Cu2Co3 (P-3m1)

Cu2Co3 was derived from Cu2Al3 (P-3m1) by replacing Al by Co.

How was it computed?
The geometry is from PBE (VASP, 500 eV cutoff) under symmetry constraints. Values from the machine-learned potential SevenNet-0 follow a separate relaxation.

Computing times, on virtual CPUs of a shared server
Method | k-points | One run
PBE (VASP) | 11×11×8 | 2.6 min on 2 CPUs
SevenNet-0 | n/a | under 1 s on 1 CPU
One run is the wall time to compute the 5-atom cell from scratch, at fixed geometry with those k-points, plus any analysis of its bands, orbitals and charges, which differs between methods.

A machine-learned potential finds that this structure, once disturbed, distorts and gains at least 443 meV per atom. The plasma energy is the unscreened one, from the bands' slopes on the Fermi surface, which was sampled on a fine grid of its own, and not on the k-mesh. It is not the plasmon's energy, which is shifted by transitions between bands. Among metals that have been measured, Drude fits to optical data mostly come within 10% of such values for simple and noble metals. They are up to about 40% lower for transition metals and their compounds, and lower still for strongly correlated ones. The mean over directions is a root mean square. Bulk Cu2Co3 was computed with parallel spins. At its relaxed geometry under PBE, the lower of two antiparallel starts ends about 65 meV per magnetic atom higher, and no other order was tried.

Where are the atoms?
The crystal is trigonal, P-3m1 (No. 164), with a = 3.897 Å, c = 4.841 Å. Its sites are Co 1a (0, 0, 0), 2d (1/3, 2/3, 0.369); Cu 2d (2/3, 1/3, 0.145).

What is known of its stability?
At 0 K, SevenNet-0 finds it unstable against strain. In PBE it is unstable against its elements.

What does the calculation predict?
Property | PBE | SevenNet-0
Formation energy (eV/atom) | 0.560 | 0.473
Spin moment per atom (μB) | 1.01 | n/a
Volume per atom (Å³) | 12.73 | 12.73
Drude plasma energy (mean over directions), in eV | 4.51 | n/a

It has no band gap in PBE, and the states at the Fermi level are mainly Co d.